Relaxed structures: MgZnSnGeO6

In MgZnSnGeO6, one Zn atom in 4 was replaced by Al, Cd or In. All runs used one cell of 40 atoms, in which the atoms and the lattice relaxed.

Al substituting for Zn in MgZnSnGeO6 (R3), 1 in 4, relaxed in PBEsol:
{"group": "R3", "cell": {"a": 10.317, "c": 13.804}, "sites": [["Al", "3a", 0, 0, 0.3532], ["Ge", "3a", 0, 0, 0.8492], ["Ge", "9b", 0.0031, 0.5042, 0.8519], ["Mg", "3a", 0, 0, 0.6411], ["Mg", "9b", 0.0013, 0.4991, 0.6411], ["O", "9b", 0.0003, 0.8157, 0.5814], ["O", "9b", 0.003, 0.6434, 0.7559], ["O", "9b", 0.0131, 0.8572, 0.25], ["O", "9b", 0.0179, 0.3511, 0.2442], ["O", "9b", 0.0237, 0.1958, 0.0867], ["O", "9b", 0.1458, 0.0023, 0.7527], ["O", "9b", 0.1687, 0.1519, 0.9127], ["O", "9b", 0.1706, 0.0169, 0.4145], ["Sn", "3a", 0, 0, 0.1397], ["Sn", "9b", 0.0032, 0.5012, 0.1483], ["Zn", "9b", 0.0032, 0.5028, 0.3662]]}

Cd substituting for Zn in MgZnSnGeO6 (R3), 1 in 4, relaxed in PBEsol:
{"group": "R3", "cell": {"a": 10.356, "c": 14.029}, "sites": [["Cd", "3a", 0, 0, 0.366], ["Ge", "3a", 0, 0, 0.8467], ["Ge", "9b", 0.0003, 0.4983, 0.8473], ["Mg", "3a", 0, 0, 0.6407], ["Mg", "9b", 0.0041, 0.5018, 0.6408], ["O", "9b", 0.0002, 0.3193, 0.5791], ["O", "9b", 0.0128, 0.8449, 0.2409], ["O", "9b", 0.0214, 0.1852, 0.0851], ["O", "9b", 0.0239, 0.6866, 0.0849], ["O", "9b", 0.1449, 0.0021, 0.753], ["O", "9b", 0.1519, 0.4636, 0.0871], ["O", "9b", 0.1538, 0.6681, 0.2425], ["O", "9b", 0.1652, 0.1509, 0.9108], ["Sn", "3a", 0, 0, 0.149], ["Sn", "9b", 0.1671, 0.8319, 0.4872], ["Zn", "9b", 0.0011, 0.5005, 0.3738]]}

In substituting for Zn in MgZnSnGeO6 (R3), 1 in 4, relaxed in PBEsol:
{"group": "R3", "cell": {"a": 10.399, "c": 14.024}, "sites": [["Ge", "3a", 0, 0, 0.847], ["Ge", "9b", 0.0005, 0.4999, 0.8487], ["In", "3a", 0, 0, 0.359], ["Mg", "3a", 0, 0, 0.6413], ["Mg", "9b", 0.0071, 0.5022, 0.6404], ["O", "9b", 0.0113, 0.8486, 0.243], ["O", "9b", 0.0152, 0.3479, 0.2447], ["O", "9b", 0.0218, 0.1893, 0.0851], ["O", "9b", 0.0246, 0.689, 0.0866], ["O", "9b", 0.1451, 0.0027, 0.7531], ["O", "9b", 0.1523, 0.6675, 0.2443], ["O", "9b", 0.1592, 0.4723, 0.0861], ["O", "9b", 0.1651, 0.1503, 0.9115], ["Sn", "3a", 0, 0, 0.1421], ["Sn", "9b", 0.1669, 0.8315, 0.487], ["Zn", "9b", 0.0035, 0.5029, 0.3731]]}
